Relaxed structures: TaWSe2Te2

In TaWSe2Te2, every Ta atom was replaced by V, Nb or Mo. Each began in the structure of TaWSe2Te2, and the atoms and the lattice relaxed within its symmetry.

VWSe2Te2 (P3m1), spin-polarized, relaxed in rev-vdW-DF2 (VASP):
{"group": "P3m1", "cell": {"a": 3.432, "c": 13.41}, "sites": [["Se", "1a", 0, 0, 0.6117], ["Se", "1c", "2/3", "1/3", 0.3811], ["Te", "1a", 0, 0, 0.8728], ["Te", "1c", "2/3", "1/3", 0.1321], ["V", "1a", 0, 0, 0.2697], ["W", "1c", "2/3", "1/3", 0.7326]]}

NbWSe2Te2 (P3m1), relaxed in rev-vdW-DF2 (VASP):
{"group": "P3m1", "cell": {"a": 3.485, "c": 13.534}, "sites": [["Nb", "1a", 0, 0, 0.2675], ["Se", "1a", 0, 0, 0.6155], ["Se", "1c", "2/3", "1/3", 0.388], ["Te", "1a", 0, 0, 0.8713], ["Te", "1c", "2/3", "1/3", 0.1238], ["W", "1c", "2/3", "1/3", 0.7339]]}

MoWSe2Te2 (P3m1), relaxed in rev-vdW-DF2 (VASP):
{"group": "P3m1", "cell": {"a": 3.418, "c": 13.594}, "sites": [["Mo", "1a", 0, 0, 0.265], ["Se", "1a", 0, 0, 0.6148], ["Se", "1c", "2/3", "1/3", 0.3845], ["Te", "1a", 0, 0, 0.8733], ["Te", "1c", "2/3", "1/3", 0.1273], ["W", "1c", "2/3", "1/3", 0.735]]}

VWSe2Te2 (P3m1), held on the lattice of TaWSe2Te2, spin-polarized, relaxed in rev-vdW-DF2 (VASP):
{"group": "P3m1", "cell": {"a": 3.488, "c": 13.543}, "sites": [["Se", "1a", 0, 0, 0.6141], ["Se", "1c", "2/3", "1/3", 0.3791], ["Te", "1a", 0, 0, 0.8699], ["Te", "1c", "2/3", "1/3", 0.1345], ["V", "1a", 0, 0, 0.2699], ["W", "1c", "2/3", "1/3", 0.7326]]}
